Crystal record: Ru3Cu (Pmm2)

Ru3Cu was derived from Ru3Ir (Pmm2; itself made from Ru by substitution) by replacing Ir by Pt, then replacing Pt by Cu.

Method
VASP relaxed the cell in PBEsol, with PBE PAW potentials (Cu, Ru_pv), a 500 eV cutoff, Gaussian smearing of 0.1 eV. A copy was also relaxed with the machine-learned potential PET-OMat-S and PBE (GPAW).

Computing times, on virtual CPUs of a shared server
Method | k-points | One run
PBEsol (VASP) | 13×8×8 | not given
PBE (GPAW) | 13×8×8 | 88 s on 4 CPUs
r2SCAN (VASP) | 13×8×8 | not given
PET-OMat-S | n/a | under 1 s on 1 CPU
One run is the wall time to compute the 4-atom cell from scratch, at fixed geometry with those k-points, plus any analysis of its bands, orbitals and charges, which differs between methods.

The density of states is a broadened average over interpolated bands, and can be 20% or more from the value at the Fermi level itself. The Fermi velocity is from interpolated bands, which at times puts it 10 to 20% too low.

Structure
Orthorhombic, Pmm2 (No. 25), with a = 2.688 Å, b = 4.206 Å, c = 4.591 Å
Ru 1c (1/2, 0, 0.155), 1b (0, 1/2, 0.341), 1a (0, 0, 0.668)
Cu 1d (1/2, 1/2, 0.836)

Properties
Formation energy (eV/atom): PBEsol gives 0.241, PET-OMat-S gives 0.230, PBE gives 0.233
Volume per atom (Å³): PBEsol gives 12.97, PET-OMat-S gives 13.42, PBE gives 13.46
Bulk modulus (GPa): PBEsol gives 296, PET-OMat-S gives 254
Density of states at E_F (states/eV per atom): PBEsol gives 1.15, PBE gives 1.24
Shear modulus (GPa): PBEsol gives 119, PET-OMat-S gives 112
Debye temperature from elasticity (K): PBEsol gives 453, PET-OMat-S gives 441
Highest phonon at Γ (cm⁻¹): PBEsol gives 258, PET-OMat-S gives 253
Mean Fermi velocity (10⁵ m/s): PBEsol gives 3.0, PBE gives 2.8

It has no band gap in PBEsol, and the states at the Fermi level are mainly Ru d.

Stability
At 0 K, PBEsol finds no imaginary vibration at the zone centre. In PBEsol it is unstable against its elements.